Hexagonal Ni2MnFe from first principles

This crystal was built from NiFe (P-6m2; itself made from Fe by substitution) by making a 1 + 1 superlattice of Fe and Mn (0001) planes.

PBEsol: plane-wave DFT (VASP), gave the structure
SevenNet-l3i5: machine-learned potential, relaxed for itself
r2SCAN: meta-GGA DFT (GPAW), at the PBEsol geometry

Computing times, on virtual CPUs of a shared server
Method | k-points | One run
PBEsol (VASP) | 16×16×4 | not given
r2SCAN (GPAW) | 16×16×4 | 44 min on 8 CPUs
SevenNet-l3i5 | n/a | under 1 s on 1 CPU
One run is the wall time to compute the 4-atom cell from scratch, at fixed geometry with those k-points, plus any analysis of its bands, orbitals and charges, which differs between methods.

The formation energy's elemental references include antiferromagnetic fcc Mn. The density of states is a broadened average over interpolated bands, and can be 20% or more from the value at the Fermi level itself. Bulk Ni2MnFe (1 + 1 superlattice) was computed with parallel spins. At its relaxed geometry under PBEsol, one antiparallel start ends about 140 meV per magnetic atom higher, and no other order was tried.

data_Ni2MnFe
_symmetry_space_group_name_H-M 'P-6m2'
_symmetry_Int_Tables_number 187
_cell_length_a 2.452
_cell_length_b 2.452
_cell_length_c 8.027
_cell_angle_alpha 90
_cell_angle_beta 90
_cell_angle_gamma 120
loop_
_atom_site_label
_atom_site_fract_x
_atom_site_fract_y
_atom_site_fract_z
Mn1 0.6667 0.3333 0
Fe1 0.6667 0.3333 0.5
Ni1 0 0 0.2464

Property | Method and value
Formation energy (eV/atom) | PBEsol gives 0.035, SevenNet-l3i5 gives −0.014
Spin moment per atom (μB) | PBEsol gives 0.68, r2SCAN gives 1.81
Volume per atom (Å³) | PBEsol gives 10.45, SevenNet-l3i5 gives 10.76
Bulk modulus (GPa) | SevenNet-l3i5 gives 183
Density of states within 0.4 eV of E_F (states/eV per atom) | PBEsol gives 1.39, r2SCAN gives 0.82

It has no band gap in PBEsol, and the states at the Fermi level are mainly Ni d, Mn d and Fe d. The force field MEAM disagrees on the volume per atom, giving 11.59 Å³.

At 0 K, SevenNet-l3i5 finds no imaginary vibration in a supercell of 64 atoms. In PBEsol it is unstable against its elements.